Relaxed structures: GaAlO3

One point defect at a time was put into GaAlO3: O vacancy (site 2 of 2); Al vacancy; H interstitial. The perfect cell has 40 atoms. Its lattice was held, and the atoms relaxed.

GaAlO3 (R32), relaxed in r2SCAN+D3(BJ):
{"group": "R32", "cell": {"a": 4.864, "c": 13.172}, "sites": [["Al", "6c", 0, 0, 0.1029], ["Ga", "6c", 0, 0, 0.3956], ["O", "9d", 0, 0.7055, 0], ["O", "9e", 0, 0.3166, 0.5]]}

A neutral O vacancy (site 2 of 2) in GaAlO3 (R32), 40-atom cell, relaxed in r2SCAN:
{"group": "C2", "cell": {"a": 10.453, "b": 9.752, "c": 7.148, "beta": 95.44}, "sites": [["Al", "4c", 0.1029, 0.5008, 0.8977], ["Al", "4c", 0.1033, 0.0004, 0.8979], ["Al", "4c", 0.1461, 0.7511, 0.6034], ["Al", "4c", 0.1544, 0.2477, 0.6053], ["Ga", "4c", 0.0984, 0.4916, 0.4048], ["Ga", "4c", 0.1035, 0.0013, 0.3948], ["Ga", "4c", 0.1442, 0.7488, 0.1062], ["Ga", "4c", 0.1458, 0.251, 0.1037], ["O", "2a", 0, 0.1475, 0], ["O", "2a", 0, 0.6473, 0], ["O", "2b", 0, 0.8435, 0.5], ["O", "4c", 0.0729, 0.4262, 0.1478], ["O", "4c", 0.0733, 0.9265, 0.1475], ["O", "4c", 0.0793, 0.081, 0.6583], ["O", "4c", 0.0827, 0.5836, 0.6646], ["O", "4c", 0.1712, 0.3295, 0.8402], ["O", "4c", 0.1716, 0.8303, 0.8425], ["O", "4c", 0.1731, 0.1791, 0.3543], ["O", "4c", 0.1739, 0.6721, 0.3539], ["O", "4c", 0.2474, 0.8961, 0.4977], ["O", "4c", 0.2496, 0.0926, 0.9999]]}

A neutral O vacancy (site 2 of 2) in GaAlO3 (R32), 40-atom cell, relaxed in r2SCAN+D3(BJ):
{"group": "C2", "cell": {"a": 10.424, "b": 9.728, "c": 7.129, "beta": 95.42}, "sites": [["Al", "4c", 0.1029, 0.5009, 0.8979], ["Al", "4c", 0.1033, 0.0003, 0.8978], ["Al", "4c", 0.1462, 0.751, 0.6033], ["Al", "4c", 0.1536, 0.2481, 0.6048], ["Ga", "4c", 0.0984, 0.4917, 0.4045], ["Ga", "4c", 0.1036, 0.0013, 0.3948], ["Ga", "4c", 0.1443, 0.7488, 0.1065], ["Ga", "4c", 0.1458, 0.251, 0.1035], ["O", "2a", 0, 0.1474, 0], ["O", "2a", 0, 0.6474, 0], ["O", "2b", 0, 0.8434, 0.5], ["O", "4c", 0.073, 0.4262, 0.1477], ["O", "4c", 0.0733, 0.9264, 0.1475], ["O", "4c", 0.0792, 0.081, 0.6583], ["O", "4c", 0.0825, 0.5834, 0.6644], ["O", "4c", 0.1711, 0.3296, 0.8401], ["O", "4c", 0.1716, 0.8302, 0.8424], ["O", "4c", 0.1731, 0.1792, 0.3541], ["O", "4c", 0.1741, 0.6721, 0.3541], ["O", "4c", 0.2476, 0.8962, 0.4978], ["O", "4c", 0.2496, 0.0926, 0.9998]]}

A neutral Al vacancy in GaAlO3 (R32), 40-atom cell, spin-polarized, relaxed in r2SCAN:
{"group": "R3", "cell": {"a": 9.752, "c": 13.211}, "sites": [["Al", "3a", 0, 0, 0.0863], ["Al", "9b", 0.0013, 0.5019, 0.8974], ["Al", "9b", 0.0075, 0.5013, 0.1018], ["Ga", "3a", 0, 0, 0.3931], ["Ga", "3a", 0, 0, 0.6036], ["Ga", "9b", 0.0023, 0.5017, 0.3918], ["Ga", "9b", 0.0099, 0.4999, 0.6057], ["O", "9b", 0.0029, 0.3298, 0.8375], ["O", "9b", 0.0035, 0.6494, 0.9978], ["O", "9b", 0.0125, 0.81, 0.8306], ["O", "9b", 0.0187, 0.1858, 0.3331], ["O", "9b", 0.1561, 0.0024, 0.0067], ["O", "9b", 0.1572, 0.1551, 0.5002], ["O", "9b", 0.1663, 0.6748, 0.8335], ["O", "9b", 0.172, 0.4821, 0.3374]]}

A neutral Al vacancy in GaAlO3 (R32), 40-atom cell, spin-polarized, relaxed in r2SCAN+D3(BJ):
{"group": "R3", "cell": {"a": 9.728, "c": 13.172}, "sites": [["Al", "3a", 0, 0, 0.0866], ["Al", "9b", 0.0013, 0.5019, 0.8973], ["Al", "9b", 0.0073, 0.5011, 0.1017], ["Ga", "3a", 0, 0, 0.3931], ["Ga", "3a", 0, 0, 0.6037], ["Ga", "9b", 0.0022, 0.5017, 0.3921], ["Ga", "9b", 0.0099, 0.5001, 0.6058], ["O", "9b", 0.0031, 0.3398, 0.5038], ["O", "9b", 0.0035, 0.6491, 0.9981], ["O", "9b", 0.0118, 0.8107, 0.831], ["O", "9b", 0.0185, 0.1857, 0.3329], ["O", "9b", 0.156, 0.0028, 0.0063], ["O", "9b", 0.1572, 0.1553, 0.5002], ["O", "9b", 0.1663, 0.6749, 0.8334], ["O", "9b", 0.1718, 0.4821, 0.3373]]}

A neutral H interstitial in GaAlO3 (R32), 40-atom cell, relaxed in r2SCAN:
41
Lattice="0 -5.6302 -4.4037 -4.8759 2.8151 -4.4037 4.8759 2.8151 -4.4037" pbc="T T T"
Al -0.088 -0.002 -11.857
O -0.878 -1.411 -10.967
O -0.783 1.467 -10.983
Ga -2.435 -1.393 -9.642
Ga 0.002 2.818 -9.582
Ga 2.488 -1.465 -9.53
O 0.713 -1.565 -8.799
O -1.721 0.16 -8.771
O 3.145 0.153 -8.767
O -1.714 2.631 -8.77
O -1.471 -2.811 -8.73
O 1.027 1.422 -8.749
O 0.738 4.394 -8.744
Ga -0.002 0.001 -7.965
H -2.772 -2.308 -7.451
Al -0.005 -2.814 -7.403
Al -2.424 1.395 -7.41
Al 2.446 1.367 -7.362
O -3.228 -2.674 -6.658
O -0.906 -4.23 -6.573
O 1.668 -2.88 -6.585
O -0.779 -1.347 -6.56
O 1.555 -0.018 -6.556
O -0.767 1.341 -6.558
O 4.114 1.327 -6.554
O -3.205 2.879 -6.582
O 1.681 2.889 -6.569
O -3.303 0.019 -6.532
Al 2.45 -1.423 -5.716
Al 0.009 2.818 -5.73
Al -2.397 -1.33 -5.616
Ga 0.053 -0.006 -5.209
O 0.702 -4.386 -4.394
O 1.024 -1.415 -4.361
O 0.702 1.586 -4.373
O 3.456 2.755 -4.37
O -1.644 -0.225 -4.342
Ga -2.4 1.28 -3.605
Ga 2.411 1.369 -3.564
Ga 0.011 -2.81 -3.548
Al 0.022 -0.009 -1.343

A neutral H interstitial in GaAlO3 (R32), 40-atom cell, relaxed in r2SCAN+D3(BJ):
41
Lattice="0 -5.6162 -4.3906 -4.8638 2.8081 -4.3906 4.8638 2.8081 -4.3906" pbc="T T T"
Al -0.087 -0.002 -11.821
O -0.876 -1.408 -10.935
O -0.781 1.463 -10.95
Ga -2.429 -1.389 -9.613
Ga 0.002 2.811 -9.553
Ga 2.48 -1.46 -9.502
O 0.71 -1.56 -8.773
O -1.467 -2.804 -8.705
O -1.717 0.159 -8.745
O 3.137 0.153 -8.741
O 1.024 1.418 -8.722
O -1.709 2.624 -8.744
O 0.736 4.384 -8.718
Ga -0.002 0.001 -7.941
Al -0.004 -2.807 -7.382
H -2.764 -2.3 -7.431
Al -2.418 1.392 -7.388
Al 2.44 1.364 -7.341
O -0.903 -4.219 -6.554
O 1.664 -2.873 -6.566
O -3.22 -2.669 -6.638
O -3.197 2.871 -6.563
O -0.777 -1.344 -6.54
O -3.295 0.018 -6.512
O 1.551 -0.018 -6.537
O -0.766 1.338 -6.539
O 4.104 1.323 -6.534
O 1.676 2.881 -6.55
Al 2.444 -1.419 -5.699
Al 0.008 2.811 -5.713
Al -2.391 -1.328 -5.599
Ga 0.053 -0.006 -5.193
O 0.701 -4.375 -4.381
O 0.7 1.583 -4.36
O 3.448 2.748 -4.359
O 1.022 -1.412 -4.348
O -1.639 -0.224 -4.327
Ga -2.395 1.278 -3.593
Ga 2.406 1.366 -3.553
Ga 0.011 -2.803 -3.537
Al 0.021 -0.008 -1.338
